Computed properties of PbSnSb2 (R3m)

The starting structure is that of GaSb (F-43m), with Ga replaced by equal parts of Pb and Sn in one ordered arrangement.

Structure relaxed by PBE+D3(BJ) in the program GPAW.

Computing times, on virtual CPUs of a shared server
Method | k-points | One run
PBE+D3(BJ) (GPAW) | 9×9×9 | 6.2 min on 8 CPUs
r2SCAN+D3(BJ) (VASP) | 9×9×9 | not given
One run is the wall time to compute the 4-atom cell from scratch, at fixed geometry with those k-points, plus any analysis of its bands, orbitals and charges, which differs between methods.

A machine-learned potential finds that this structure, once disturbed, distorts and gains at least 49 meV per atom.

Method | Formation energy (eV/atom) | Volume per atom (Å³)
PBE+D3(BJ) | 0.179 | 39.70

It has no band gap in PBE+D3(BJ).

In PBE+D3(BJ) it is unstable against its elements.

The crystal is trigonal (R3m). Its primitive cell in POSCAR format:
PbSnSb2
1.0
2.2113 3.8302 0
-2.2113 3.8302 0
0 -2.5534 9.3749
Sn Sb Pb
1 2 1
Direct
0.0112 0.0112 0.0335
0.6313 0.6313 0.8939
0.1107 0.1107 0.332
0.4969 0.4969 0.4907

Sn has 4 Sb at 2.80 to 2.87 Å.